Magnetic moments of RbCrPbO4 (Pnma)

The starting structure is that of KPbVO4 (Pnma), with V replaced by Cr, and K replaced by Rb.

Method
VASP relaxed the atoms and the lattice in PBE+U, with PBE PAW potentials (O, Cr_pv, Rb_sv, Pb_d), a 520 eV cutoff, Gaussian smearing of 0.05 eV, U = 3.7 eV on Cr d and 3×4×2 k-points along the computed cell's own vectors. r2SCAN was run once at that geometry, with no U, from the same starting spins. Its potential for Cr has the 3p shell in the core. The spins are collinear and spin–orbit coupling is left out, so no moment has an orbital part. An atom's moment is the part within a sphere round it, so the atoms' moments needn't add up to the cell's. In a test, such moments on V to Ni lay typically 0.2 to 0.4 μB from measured ordered moments. In a test, a search of spin orders like the one below ended with antiparallel spins for three in four known antiferromagnets, and with parallel ones for seven in eight ferromagnets.

Computing times, on virtual CPUs of a shared Intel Xeon server
Method | k-points | Work | Runs | Total CPU time
PBE+U (VASP) | 3×4×2 | 1 cell of 28 atoms, relaxed | 13 | 8.6 h
r2SCAN (VASP) | 3×4×2 | 1 cell of 28 atoms, fixed geometry | 1 | 1.7 h
A total includes any relaxation, mostly from another method's geometry, and further runs for band edges, spin states, other properties or references, whose cells and meshes can differ.

A machine-learned potential finds that the relaxed structure, once disturbed, distorts and gains about 10 meV per atom or more. The PBE+U formation energy is against the pure elements, each relaxed by the same method but with no U on Cr. It includes the fitted corrections of Wang et al. (2021) that the Materials Project uses: −0.687 eV for each O and −1.999 eV for each Cr. In a test on known compounds, such values lay typically 0.05 eV per atom from measured enthalpies, and over 0.18 in one case of ten. It doesn't show whether the crystal is stable against other compounds.

Structure
The crystal is orthorhombic, Pnma (No. 62), with a = 7.997 Å, b = 5.843 Å, c = 10.705 Å. These and the sites are of the conventional cell, and the computed one has 28 atoms.

Element | Site | Position | Spin moment in PBE+U (μB) | Spin moment in r2SCAN (μB)
O | 4c | 0.0018, 1/4, 0.4111 | −0.04 | −0.04
O | 4c | 0.2093, 3/4, 0.0484 | 0.00 | 0.02
O | 8d | 0.2832, 0.0096, 0.3172 | −0.02 | −0.01
Cr | 4c | 0.2107, 1/4, 0.3941 | 1.03 | 0.97
Rb | 4c | 0.1474, 1/4, 0.0647 | 0.00 | 0.00
Pb | 4c | 0.0672, 1/4, 0.6876 | 0.00 | 0.00

Results
Net spin moment of the 28-atom cell: PBE+U gives 4.00 μB, r2SCAN gives 4.00 μB
Formation energy: PBE+U gives −1.827 eV/atom
Volume: PBE+U gives 17.86 Å³ per atom

In PBE+U the state given has parallel spins, and a gap at the computed k-points. Its spins started with sizes of 4 μB on Cr. The crystal was first relaxed from a start with parallel spins, and two other patterns of signs were then tried at that geometry. The first state is the one given. The nearest other had antiparallel spins that cancel, and lay within 1 meV per atom of Cr of it, above or below. So small a difference leaves the true order open. The relaxation kept the symmetry of the atoms and their starting spins. Any distortions of under 0.02 Å were then averaged out.